Orthorhombic CrIrTe from first principles

The starting structure is a calculated one from the Open Quantum Materials Database.

Structure relaxed by r2SCAN+D3(BJ) in our DFT code. Relaxed separately: the hybrid HSE06+D3(BJ) (our DFT code) and rVV10 (our DFT code).

Computing times, on virtual CPUs of a shared AMD EPYC server
Method | k-points | One run
r2SCAN+D3(BJ) (our DFT code) | 10×10×10 | 1.8 min on 1 CPU
r2SCAN+D3(BJ) (VASP) | 10×10×10 | not given
rVV10 (our DFT code) | 10×10×10 | 85 s on 1 CPU
MS-PBEl (VASP) | 10×10×10 | not given
r2SCAN+rVV10 (VASP) | 10×10×10 | not given
HSE06+D3(BJ) (our DFT code) | 8×8×8 | 45 s on 8 CPUs
PBEsol+DMFT (w2dynamics) | 10×10×10 | not given
One run is the wall time to compute the 6-atom cell from scratch, at fixed geometry with those k-points, plus any analysis of its bands, orbitals and charges, which differs between methods. DMFT's k-points and times are for primitive cells, which can have fewer atoms, and one run covers its bands and all the iterations of its loop.

The properties listed below are for a state with no moment on Cr. HSE06+D3(BJ) (our DFT code): In tests on layered crystals, this functional made a layer's own lattice about 1% too small, and put the layers about 3% too close. HSE06+D3(BJ) tends to make a metal's bands too wide and its moments too large, so a GGA is often nearer to measurement. The density of states is a broadened average over interpolated bands, and can be 20% or more from the value at the Fermi level itself. The k-mesh alone can make changes of about 3% in the density of states, so its trend here is hardly resolved.

The crystal is orthorhombic, Cmcm (No. 63), with a = 3.765 Å, b = 16.524 Å, c = 3.841 Å. Its sites are Cr 4c (0, 0.0414, 3/4); Te 4c (0, 0.3366, 1/4); Ir 4c (0, 0.5544, 1/4).

Property | r2SCAN+D3(BJ) | HSE06+D3(BJ) | rVV10
Formation energy (eV/atom) | −0.168 | 0.078 | −0.174
Volume per atom (Å³) | 19.91 | 18.36 | 20.83
Bulk modulus (GPa) | n/a | 90 | 57
Density of states at E_F (states/eV per atom) | 0.35 | 0.22 | 0.43
Shear modulus (GPa) | n/a | 75 | 45
Highest phonon at Γ (cm⁻¹) | 350 | 381 | 323

It has no band gap in r2SCAN+D3(BJ), and the states at the Fermi level are mainly Cr d and Ir d. It has none in HSE06+D3(BJ) either. Dynamical mean-field theory (PBEsol+DMFT in w2dynamics; U = 4.5 eV and J = 0.7 eV on Cr d; a static U of 2 eV on Te p) describes the paramagnet at 600 K. Such results depend on U and J, and some true Mott insulators stay metals. The paramagnet is a Fermi liquid. It has a mass enhancement of 1.2 and no large unscreened d moment.

At 0 K, r2SCAN+D3(BJ) finds no imaginary vibration at the zone centre.